Relaxed structures: TaWSe4

In TaWSe4, one Se atom in 24 (site 4 of 4) was replaced by Cl or As. All runs used one cell of 36 atoms, in which the atoms and the lattice relaxed.

Cl substituting for Se (site 4 of 4) in TaWSe4 (P-3m1), 1 in 24, relaxed in r2SCAN+D3(BJ) (VASP):
{"group": "P31m", "cell": {"a": 5.829, "c": 25.932}, "sites": [["Cl", "1a", 0, 0, 0.9359], ["Se", "1a", 0, 0, 0.3123], ["Se", "1a", 0, 0, 0.4389], ["Se", "1a", 0, 0, 0.8103], ["Se", "2b", "1/3", "2/3", 0.3123], ["Se", "2b", "1/3", "2/3", 0.4389], ["Se", "2b", "1/3", "2/3", 0.8094], ["Se", "2b", "1/3", "2/3", 0.9398], ["Se", "3c", 0, 0.6666, 0.1905], ["Se", "3c", 0, 0.6666, 0.5616], ["Se", "3c", 0, 0.6667, 0.6882], ["Se", "3c", 0, 0.6668, 0.0602], ["Ta", "1a", 0, 0, 0.1254], ["Ta", "2b", "1/3", "2/3", 0.1253], ["Ta", "3c", 0, 0.6634, 0.8742], ["W", "1a", 0, 0, 0.6249], ["W", "2b", "1/3", "2/3", 0.625], ["W", "3c", 0, 0.6667, 0.3756]]}

Cl substituting for Se (site 4 of 4) in TaWSe4 (P-3m1), 1 in 24, relaxed in rev-vdW-DF2 (VASP):
{"group": "P31m", "cell": {"a": 5.83, "c": 25.955}, "sites": [["Cl", "1a", 0, 0, 0.9361], ["Se", "1a", 0, 0, 0.3114], ["Se", "1a", 0, 0, 0.4396], ["Se", "1a", 0, 0, 0.8092], ["Se", "2b", "1/3", "2/3", 0.3114], ["Se", "2b", "1/3", "2/3", 0.4396], ["Se", "2b", "1/3", "2/3", 0.8087], ["Se", "2b", "1/3", "2/3", 0.9406], ["Se", "3c", 0, 0.6666, 0.1914], ["Se", "3c", 0, 0.6666, 0.5609], ["Se", "3c", 0, 0.6667, 0.689], ["Se", "3c", 0, 0.6668, 0.0595], ["Ta", "1a", 0, 0, 0.1255], ["Ta", "2b", "1/3", "2/3", 0.1255], ["Ta", "3c", 0, 0.664, 0.8742], ["W", "1a", 0, 0, 0.625], ["W", "2b", "1/3", "2/3", 0.625], ["W", "3c", 0, 0.6667, 0.3755]]}

As substituting for Se (site 4 of 4) in TaWSe4 (P-3m1), 1 in 24, relaxed in r2SCAN+D3(BJ) (VASP):
{"group": "P31m", "cell": {"a": 5.847, "c": 25.925}, "sites": [["As", "1a", 0, 0, 0.9399], ["Se", "1a", 0, 0, 0.312], ["Se", "1a", 0, 0, 0.4384], ["Se", "1a", 0, 0, 0.8096], ["Se", "2b", "1/3", "2/3", 0.312], ["Se", "2b", "1/3", "2/3", 0.4384], ["Se", "2b", "1/3", "2/3", 0.81], ["Se", "2b", "1/3", "2/3", 0.9405], ["Se", "3c", 0, 0.6665, 0.1902], ["Se", "3c", 0, 0.6666, 0.6875], ["Se", "3c", 0, 0.6667, 0.5611], ["Se", "3c", 0, 0.6672, 0.0602], ["Ta", "1a", 0, 0, 0.1253], ["Ta", "2b", "1/3", "2/3", 0.1251], ["Ta", "3c", 0, 0.6682, 0.8759], ["W", "1a", 0, 0, 0.6243], ["W", "2b", "1/3", "2/3", 0.6243], ["W", "3c", 0, 0.6667, 0.3752]]}

As substituting for Se (site 4 of 4) in TaWSe4 (P-3m1), 1 in 24, relaxed in rev-vdW-DF2 (VASP):
{"group": "P31m", "cell": {"a": 5.844, "c": 25.943}, "sites": [["As", "1a", 0, 0, 0.9415], ["Se", "1a", 0, 0, 0.3109], ["Se", "1a", 0, 0, 0.4389], ["Se", "1a", 0, 0, 0.8093], ["Se", "2b", "1/3", "2/3", 0.3109], ["Se", "2b", "1/3", "2/3", 0.4389], ["Se", "2b", "1/3", "2/3", 0.8092], ["Se", "2b", "1/3", "2/3", 0.9416], ["Se", "3c", 0, 0.6664, 0.191], ["Se", "3c", 0, 0.6667, 0.6884], ["Se", "3c", 0, 0.6667, 0.5604], ["Se", "3c", 0, 0.6674, 0.0593], ["Ta", "1a", 0, 0, 0.1253], ["Ta", "2b", "1/3", "2/3", 0.125], ["Ta", "3c", 0, 0.667, 0.876], ["W", "1a", 0, 0, 0.6244], ["W", "2b", "1/3", "2/3", 0.6244], ["W", "3c", 0, 0.6667, 0.3749]]}
